Computed properties of MgCd3S3Se (Pm)

MgCd3S3Se was built from MgZn3S3Se (Pm; itself made from ZnS by substitution) by replacing Zn by Cd.

We optimised the atoms and lattice with plane-wave PBE in VASP, keeping the symmetry. We then ran the hybrid HSE06@PBE (GPAW) on the result. For comparison we relaxed it with the machine-learned potential PET-MAD-S 1.6.

Computing times, on virtual CPUs of a shared server
Method | k-points | One run
PBE (VASP) | 6×10×6 | not given
HSE06@PBE (GPAW) | 4×6×3 | 5.2 min on 8 CPUs
PET-MAD-S 1.6 | n/a | under 1 s on 1 CPU
One run is the wall time to compute the 8-atom cell from scratch, at fixed geometry with those k-points, plus any analysis of its bands, orbitals and charges, which differs between methods.

The formation energy's elemental references include the S8 molecule.

The crystal is monoclinic, Pm (No. 6), with a = 6.857 Å, b = 4.209 Å, c = 7.277 Å, β = 90.0°. Its sites are Mg 1a (0.519, 0, 0.333); S 1a (0.619, 0, 0.661), 1b (0.122, 1/2, 0.833), 1b (0.617, 1/2, 0.173); Cd 1a (0.994, 0, 0.672), 1b (0.498, 1/2, 0.834), 1b (0.992, 1/2, 0.161); Se 1a (0.139, 0, 0.334). Mg has 3 S at 2.49 to 2.50 and 1 Se at 2.60 Å.

Property | Method and value
Band gap (eV) | PBE gives 1.25, HSE06@PBE gives 2.08
Formation energy (eV/atom) | PBE gives −0.811, PET-MAD-S 1.6 gives −1.014
Volume per atom (Å³) | PBE gives 26.26, PET-MAD-S 1.6 gives 25.48
Bulk modulus (GPa) | PET-MAD-S 1.6 gives 57
Harmonic-mean electron mass (m_e) | PBE gives 0.147
Harmonic-mean hole mass (m_e) | PBE gives 0.39

In PBE the gap is direct; the valence edge is mainly Se p and S p; the conduction edge is mainly Cd s and S s.

At 0 K, PET-MAD-S 1.6 finds no imaginary vibration in a supercell of 32 atoms.